B2S2Te9 (C2)

B2S2Te9 was built from B2S2O9 (C2) by replacing O by Te.

Method
The geometry is from r2SCAN+D3(BJ) (our DFT code, 500 eV cutoff) under symmetry constraints. Values from the hybrid HSE06+D3(BJ) (our DFT code) and rVV10 (our DFT code) follow a separate relaxation.

Computing times, on virtual CPUs of a shared AMD EPYC server
Method | k-points | One run
r2SCAN+D3(BJ) (our DFT code) | 5×5×2 | 2 min on 1 CPU
rVV10 (our DFT code) | 5×5×2 | 67 s on 1 CPU
r2SCAN+D4 (VASP) | 5×5×2 | not given
HISS (our DFT code) | 3×3×1 | 2 min on 1 CPU
HSE06+D3(BJ) (our DFT code) | 5×5×2 | 2.6 min on 4 CPUs
One run is the wall time to compute the 13-atom cell from scratch, at fixed geometry with those k-points, plus any analysis of its bands, orbitals and charges, which differs between methods.

An atom moved by 1.8 Å as the cell relaxed, so its bonds may not be those that it was built with. The cell's proportions changed by 48% as it relaxed. The formation energy's elemental references include the S8 molecule. HSE06+D3(BJ) (our DFT code): In tests on layered crystals, this functional made a layer's own lattice about 1% too small, and put the layers about 3% too close. HSE06+D3(BJ) tends to make a metal's bands too wide and its moments too large, so a GGA is often nearer to measurement.

Structure
data_B2S2Te9
_symmetry_space_group_name_H-M 'C2'
_symmetry_Int_Tables_number 5
_cell_length_a 12.097
_cell_length_b 5.708
_cell_length_c 12.242
_cell_angle_alpha 90
_cell_angle_beta 116.07
_cell_angle_gamma 90
loop_
_atom_site_label
_atom_site_fract_x
_atom_site_fract_y
_atom_site_fract_z
B1 0.0156 0.0656 0.1461
Te1 0 0.8025 0
Te2 0.0223 0.9031 0.317
Te3 0.3422 0.7968 0.0689
Te4 0.1922 0.2638 0.1926
Te5 0.226 0.1108 0.516
S1 0.1733 0.43 0.7323

Properties
Property | Method and value
Formation energy (eV/atom) | r2SCAN+D3(BJ) gives 0.221, HSE06+D3(BJ) gives 0.244, rVV10 gives 0.232
Volume per atom (Å³) | r2SCAN+D3(BJ) gives 29.21, HSE06+D3(BJ) gives 26.84, rVV10 gives 30.15
Highest phonon at Γ (cm⁻¹) | r2SCAN+D3(BJ) gives 544, HSE06+D3(BJ) gives 576, rVV10 gives 511

It has no band gap in r2SCAN+D3(BJ). It has none in HSE06+D3(BJ) either. SCAN+rVV10 in the program VASP has no result, as its relaxation didn't settle in 14 steps.

Stability
At 0 K, r2SCAN+D3(BJ) finds no imaginary vibration at the zone centre, though rVV10 finds almost no stiffness against one strain. In r2SCAN+D3(BJ) it is unstable against its elements.